Relaxed structures: SnGe7Si4

One point defect at a time was put into SnGe7Si4: Si-on-Ge antisite (site 1 of 7); H interstitial. The perfect cell has 24 atoms. Its lattice was held, and the atoms relaxed.

A neutral Si-on-Ge antisite (site 1 of 7) in SnGe7Si4 (Pm), 24-atom cell, relaxed in r2SCAN (VASP):
24
Lattice="6.935 -4.0057 -0.0008 -6.935 -4.0057 0.0008 0.0012 4.0057 -9.8099" pbc="T T T"
Ge -6.892 0 -9.796
Si 0.041 0 -9.8
Si 0.015 -4.006 -7.37
Sn -3.482 -2.006 -7.386
Sn 3.453 -2 -7.387
Si 0.017 0 -7.407
Ge -1.029 -1.998 -6.565
Ge -1.029 1.998 -6.565
Ge 2.182 -4.006 -6.432
Ge 2.173 0 -6.429
Ge -1.098 -2 -4.103
Ge 5.837 -2.005 -4.104
Ge 2.257 -4.006 -3.984
Ge 2.251 0 -3.973
Ge -2.29 -4.006 -3.311
Ge -2.293 0 -3.311
Si 1.134 -6.003 -3.178
Si 1.134 -2.008 -3.178
Ge 4.624 -4.006 -0.854
Si 1.148 -5.984 -0.818
Ge -2.287 -4.006 -0.843
Si 1.148 -2.028 -0.818
Si -3.499 -2.001 -0.148
Si 3.436 -2.005 -0.149

A neutral Si-on-Ge antisite (site 1 of 7) in SnGe7Si4 (Pm), 24-atom cell, relaxed in PBEsol (GPAW):
24
Lattice="6.9338 -4.0104 0.0017 -6.9338 -4.0104 -0.0017 -0.0025 4.0104 -9.8167" pbc="T T T"
Ge -6.894 0 -9.809
Si 0.04 0 -9.809
Si 0.011 -4.01 -7.381
Sn -3.485 -2.008 -7.397
Sn 3.449 -2.002 -7.395
Si 0.014 0 -7.421
Ge -1.035 -2 -6.572
Ge -1.035 2 -6.572
Ge 2.179 -4.01 -6.434
Ge 2.171 0 -6.428
Ge -1.098 -2.003 -4.108
Ge 5.836 -2.008 -4.106
Ge 2.257 -4.01 -3.983
Ge 2.25 0 -3.968
Ge -2.29 -4.01 -3.314
Ge -2.294 0 -3.313
Si 1.132 -6.009 -3.175
Si 1.132 -2.012 -3.175
Ge 4.624 -4.01 -0.852
Si 1.147 -5.988 -0.815
Ge -2.285 -4.01 -0.844
Si 1.147 -2.032 -0.815
Si -3.501 -2.003 -0.148
Si 3.432 -2.007 -0.147

A neutral H interstitial in SnGe7Si4 (Pm), 24-atom cell, relaxed in r2SCAN (VASP):
25
Lattice="6.935 -4.0057 -0.0008 -6.935 -4.0057 0.0008 0.0012 4.0057 -9.8099" pbc="T T T"
Ge 0.037 -3.993 -9.772
Ge 0.037 -0.013 -9.772
H -3.442 -2.003 -8.646
Si 0.001 -4.02 -7.356
Sn 3.485 -2.003 -7.406
Si 0.001 0.014 -7.356
Sn -3.468 -2.003 -6.719
Ge -0.932 -2.003 -6.482
Ge -1.029 2.003 -6.499
Ge 2.125 -3.9 -6.353
Ge 2.125 -0.106 -6.353
Ge -1.068 -2.003 -4.036
Ge 5.838 -2.003 -4.046
Ge 2.241 -3.979 -3.903
Ge 2.241 -0.027 -3.903
Ge -2.294 -3.999 -3.308
Ge -2.294 -0.006 -3.308
Si 1.141 -6.009 -3.16
Si 1.133 -2.003 -3.084
Ge -2.304 -3.98 -0.862
Ge 4.631 -4.032 -0.863
Si 1.157 -6.009 -0.809
Si 1.121 -2.003 -0.768
Si 3.429 -2.003 -0.386
Si -3.513 -2.003 -0.155

A neutral H interstitial in SnGe7Si4 (Pm), 24-atom cell, relaxed in PBEsol (GPAW):
25
Lattice="6.9338 -4.0104 0.0017 -6.9338 -4.0104 -0.0017 -0.0025 4.0104 -9.8167" pbc="T T T"
Ge 0.027 -3.994 -9.787
Ge 0.027 -0.017 -9.787
H -3.412 -2.005 -8.626
Si -0.011 -4.026 -7.371
Sn 3.488 -2.005 -7.423
Si -0.011 0.015 -7.371
Sn -3.478 -2.005 -6.684
Ge -0.932 -2.005 -6.486
Ge -1.034 2.005 -6.501
Ge 2.118 -3.89 -6.361
Ge 2.118 -0.121 -6.361
Ge -1.059 -2.005 -4.037
Ge 5.832 -2.005 -4.044
Ge 2.24 -3.981 -3.907
Ge 2.24 -0.029 -3.907
Ge -2.295 -4 -3.321
Ge -2.295 -0.01 -3.321
Si 1.143 -6.016 -3.169
Si 1.139 -2.005 -3.071
Ge -2.305 -3.983 -0.871
Ge 4.629 -4.038 -0.87
Si 1.155 -6.016 -0.816
Si 1.119 -2.005 -0.753
Si 3.429 -2.005 -0.377
Si -3.515 -2.005 -0.163
